Relaxed structures: AlSb

A uniaxial stress strained a sheet of AlSb in its plane, at right angles to a shortest lattice vector. Positive strain is tensile. The atoms and the rest of the lattice relaxed, so that the only stress is the imposed one.

A sheet of AlSb, relaxed in PBEsol (VASP):
4
Lattice="0 3.4271 0 -2.968 -1.7135 0 0 0 19.2698" pbc="T T F"
Sb -1.979 0 6.669
Al 0 0 8.666
Al -0.989 1.714 10.604
Sb -1.979 0 12.601

A sheet of AlSb, -1.5% uniaxial strain in its plane, at right angles to a shortest lattice vector, relaxed in PBEsol (VASP):
4
Lattice="0 3.4934 0 -2.9235 -1.7467 0 0 0 19.2698" pbc="T T F"
Sb -1.996 0 6.675
Al -0.012 0 8.669
Al -0.962 1.747 10.601
Sb -1.902 0 12.595

A sheet of AlSb, -0.75% uniaxial strain in its plane, at right angles to a shortest lattice vector, relaxed in PBEsol (VASP):
4
Lattice="0 3.4697 0 -2.9458 -1.7348 0 0 0 19.2698" pbc="T T F"
Sb -1.992 0 6.674
Al -0.007 0 8.668
Al -0.975 1.735 10.602
Sb -1.936 0 12.596

A sheet of AlSb, +0.75% uniaxial strain in its plane, at right angles to a shortest lattice vector, relaxed in PBEsol (VASP):
4
Lattice="0 3.3941 0 -2.9903 -1.6971 0 0 0 19.2698" pbc="T T F"
Sb -1.968 0 6.667
Al -2.982 1.697 8.666
Al -1.005 1.697 10.604
Sb -2.019 0 12.603

A sheet of AlSb, +1.5% uniaxial strain in its plane, at right angles to a shortest lattice vector, relaxed in PBEsol (VASP):
4
Lattice="0 3.3854 0 -3.0126 -1.6927 0 0 0 19.2698" pbc="T T F"
Sb -1.97 0 6.672
Al -2.999 1.693 8.666
Al -1.018 1.693 10.604
Sb -2.047 0 12.597

A sheet of AlSb, +1.5% uniaxial strain in its plane, at right angles to a shortest lattice vector, other dimensions held, relaxed in PBEsol (VASP):
4
Lattice="0 3.4272 0 -3.0126 -1.7136 0 0 0 19.2698" pbc="T T F"
Sb -1.987 0 6.685
Al -3.006 1.714 8.668
Al -1.011 1.714 10.602
Sb -2.03 0 12.585
